Relaxed structures: In3Ga5As8

In In3Ga5As8, one As atom in 16 (next to 4 Ga) was replaced by Ge, Sn or Sb. All runs used one cell of 32 atoms, in which the atoms and the lattice relaxed.

In3Ga5As8 (Fmm2), relaxed in r2SCAN:
{"group": "Fmm2", "cell": {"a": 8.243, "b": 8.246, "c": 23.355}, "sites": [["As", "8c", 0, 0.2371, 0.5665], ["As", "8c", 0, 0.2469, 0.3112], ["As", "8d", 0.2393, 0, 0.6933], ["As", "8d", 0.2469, 0, 0.929], ["Ga", "4a", 0, 0, 0.3718], ["Ga", "4a", 0, 0, 0.6301], ["Ga", "4a", 0, 0, 0.869], ["Ga", "8b", 0.25, 0.25, 0.2521], ["In", "4a", 0, 0, 0.1291], ["In", "8b", 0.25, 0.25, 0.4979]]}

In3Ga5As8 (Fmm2), relaxed in PBEsol:
{"group": "Fmm2", "cell": {"a": 8.231, "b": 8.232, "c": 23.294}, "sites": [["As", "8c", 0, 0.2395, 0.3068], ["As", "8c", 0, 0.2467, 0.0709], ["As", "8d", 0.2372, 0, 0.4336], ["As", "8d", 0.2468, 0, 0.6887], ["Ga", "4a", 0, 0, 0.131], ["Ga", "4a", 0, 0, 0.3699], ["Ga", "4a", 0, 0, 0.628], ["Ga", "8b", 0.25, 0.25, 0.2479], ["In", "4a", 0, 0, 0.871], ["In", "8b", 0.25, 0.25, 0.0021]]}

Ge substituting for As (next to 4 Ga) in In3Ga5As8 (Fmm2), 1 in 16, relaxed in r2SCAN:
32
Lattice="8.2473 0 0 0 -8.1933 0 -4.1237 0 -11.7624" pbc="T T T"
In -2.052 -6.146 -11.713
In 2.052 -6.146 -11.713
In -2.039 -2.046 -11.733
In 2.039 -2.046 -11.733
As -2.032 -4.085 -10.088
As 2.032 -4.085 -10.088
As -2.081 -0.012 -10.085
As 2.081 -0.012 -10.085
Ga 4.124 -4.132 -8.756
Ga 0 -8.182 -8.731
Ga 4.124 -8.158 -8.685
Ga 0 -4.108 -8.671
As 0 -6.17 -7.293
Ge 4.124 -6.114 -7.303
As 4.124 -2.078 -7.331
As 0 -2.024 -7.315
Ga 2.093 -6.14 -5.953
Ga 6.155 -6.14 -5.953
Ga -2.066 -2.05 -5.929
Ga 2.066 -2.05 -5.929
As 2.135 -8.19 -4.542
As 6.112 -8.19 -4.542
As 1.955 -4.1 -4.539
As 6.292 -4.1 -4.539
In 4.124 -4.103 -3.069
Ga 4.124 -0.001 -3.084
Ga 0 -4.084 -3.044
In 0 -0.008 -3.028
As 4.124 -6.251 -1.575
As 4.124 -1.948 -1.593
As 0 -6.04 -1.549
As 0 -2.152 -1.532

Ge substituting for As (next to 4 Ga) in In3Ga5As8 (Fmm2), 1 in 16, relaxed in PBEsol:
32
Lattice="8.2174 0 0 0 -8.1857 0.0002 -4.1087 0.0003 -11.7225" pbc="T T T"
In -2.044 -6.14 -11.668
In 2.044 -6.14 -11.668
In -2.028 -2.044 -11.689
In 2.028 -2.044 -11.689
As -2.025 -4.079 -10.058
As 2.025 -4.079 -10.058
As -2.078 -0.013 -10.054
As 2.078 -0.013 -10.054
Ga 0 -8.174 -8.71
Ga 4.109 -4.128 -8.722
Ga 4.109 -8.151 -8.642
Ga 0 -4.104 -8.642
As 0 -6.165 -7.271
Ge 4.109 -6.107 -7.288
As 4.109 -2.077 -7.314
As 0 -2.021 -7.294
Ga 2.085 -6.134 -5.929
Ga 6.132 -6.134 -5.929
Ga -2.061 -2.048 -5.912
Ga 2.061 -2.048 -5.912
As 2.124 -8.182 -4.529
As 6.093 -8.182 -4.529
As 1.947 -4.097 -4.526
As 6.27 -4.097 -4.526
Ga 4.109 -8.185 -3.073
In 4.109 -4.1 -3.056
Ga 0 -4.079 -3.027
In 0 -0.011 -3.01
As 4.109 -6.244 -1.568
As 4.109 -1.947 -1.59
As 0 -6.037 -1.543
As 0 -2.149 -1.522

Sn substituting for As (next to 4 Ga) in In3Ga5As8 (Fmm2), 1 in 16, relaxed in r2SCAN:
32
Lattice="8.2783 0 0 0 -8.2288 0.0013 -4.1392 0.0019 -11.838" pbc="T T T"
In -2.061 -6.172 -11.791
In 2.061 -6.172 -11.791
In -2.004 -2.05 -11.836
In 2.004 -2.05 -11.836
As -2.012 -4.083 -10.188
As 2.012 -4.083 -10.188
As -2.064 -0.025 -10.18
As 2.064 -0.025 -10.18
Ga 4.139 -4.044 -8.925
Ga 0 -8.225 -8.783
Ga 4.139 -0.067 -8.837
Ga 0 -4.116 -8.725
As 0 -6.194 -7.351
Sn 4.139 -6.13 -7.351
As 4.139 -2.092 -7.369
As 0 -2.033 -7.362
Ga -2.059 -2.059 -5.961
Ga 2.059 -2.059 -5.961
Ga -1.996 -6.164 -5.895
Ga 1.996 -6.164 -5.895
As 1.937 -4.1 -4.535
As 6.341 -4.1 -4.535
As 2.121 -0.012 -4.545
As 6.157 -0.012 -4.545
Ga 4.139 -8.218 -3.11
In 4.139 -4.14 -3.099
Ga 0 -4.074 -3.009
In 0 -0.034 -2.999
As 4.139 -1.96 -1.657
As 4.139 -6.28 -1.585
As 0 -6.068 -1.554
As 0 -2.16 -1.489

Sn substituting for As (next to 4 Ga) in In3Ga5As8 (Fmm2), 1 in 16, relaxed in PBEsol:
32
Lattice="8.2485 0 0 0 -8.218 0.001 -4.1243 0.0015 -11.8171" pbc="T T T"
In -2.054 -6.163 -11.768
In 2.054 -6.163 -11.768
In -1.99 -2.046 -11.814
In 1.99 -2.046 -11.814
As -2.002 -4.077 -10.173
As 2.002 -4.077 -10.173
As -2.059 -0.026 -10.164
As 2.059 -0.026 -10.164
Ga 4.124 -4.036 -8.911
Ga 4.124 -0.071 -8.816
Ga 0 0.001 -8.776
Ga 0 -4.109 -8.709
As 4.124 -2.093 -7.359
As 0 -2.029 -7.352
As 0 -6.187 -7.345
Sn 4.124 -6.121 -7.346
Ga -2.054 -2.057 -5.955
Ga 2.054 -2.057 -5.955
Ga -1.984 -6.157 -5.874
Ga 1.984 -6.157 -5.874
As 1.93 -4.092 -4.529
As 6.319 -4.092 -4.529
As 2.11 -0.014 -4.538
As 6.138 -0.014 -4.538
Ga 4.124 -8.203 -3.105
In 4.124 -4.138 -3.092
Ga 0 -4.068 -2.997
In 0 -0.038 -2.985
As 4.124 -1.959 -1.662
As 4.124 -6.271 -1.58
As 0 -6.063 -1.551
As 0 -2.158 -1.477

Sb substituting for As (next to 4 Ga) in In3Ga5As8 (Fmm2), 1 in 16, relaxed in r2SCAN:
32
Lattice="8.2877 0 0 0 -8.2907 0.0015 -4.1439 0.0021 -11.7268" pbc="T T T"
In -2.074 -6.216 -11.678
In 2.074 -6.216 -11.678
In -2.025 -2.068 -11.705
In 2.025 -2.068 -11.705
As -2.024 -4.124 -10.091
As 2.024 -4.124 -10.091
As -2.076 -0.015 -10.088
As 2.076 -0.015 -10.088
Ga 4.144 -4.05 -8.802
Ga 0 -4.14 -8.654
Ga 4.144 -0.09 -8.728
Ga 0 -0.004 -8.716
As 0 -6.242 -7.3
Sb 4.144 -6.186 -7.3
As 4.144 -2.098 -7.3
As 0 -2.048 -7.299
Ga -2.064 -2.072 -5.909
Ga 2.064 -2.072 -5.909
Ga -1.976 -6.216 -5.839
Ga 1.976 -6.216 -5.839
As 1.958 -4.13 -4.503
As 6.33 -4.13 -4.503
As 2.135 -0.012 -4.507
As 6.153 -0.012 -4.507
Ga 4.144 -8.278 -3.064
In 4.144 -4.167 -3.044
Ga 0 -4.116 -3.005
In 0 -0.028 -2.981
As 4.144 -6.327 -1.558
As 0 -6.112 -1.553
As 4.144 -1.971 -1.619
As 0 -2.181 -1.504

Sb substituting for As (next to 4 Ga) in In3Ga5As8 (Fmm2), 1 in 16, relaxed in PBEsol:
32
Lattice="8.276 0 0 0 -8.2738 0.001 -4.138 0.0014 -11.6956" pbc="T T T"
In -2.02 -2.063 -11.675
In 2.019 -2.063 -11.675
In -2.073 -6.203 -11.648
In 2.073 -6.203 -11.648
As -2.019 -4.117 -10.066
As 2.019 -4.117 -10.066
As -2.074 -0.014 -10.062
As 2.074 -0.014 -10.062
Ga 4.138 -4.04 -8.787
Ga 4.138 -0.092 -8.705
Ga 0 -0.005 -8.697
Ga 0 -4.132 -8.629
As 0 -6.231 -7.283
Sb 4.138 -6.172 -7.281
As 4.138 -2.097 -7.278
As 0 -2.043 -7.28
Ga -2.062 -2.068 -5.893
Ga 2.062 -2.068 -5.893
Ga -1.972 -6.204 -5.822
Ga 1.972 -6.204 -5.822
As 1.956 -4.122 -4.489
As 6.32 -4.122 -4.489
As 2.131 -0.013 -4.493
As 6.145 -0.013 -4.493
Ga 4.138 -8.258 -3.057
In 4.138 -4.162 -3.036
Ga 0 -4.107 -2.996
In 0 -0.03 -2.971
As 4.138 -1.969 -1.616
As 4.138 -6.314 -1.549
As 0 -6.102 -1.549
As 0 -2.176 -1.493
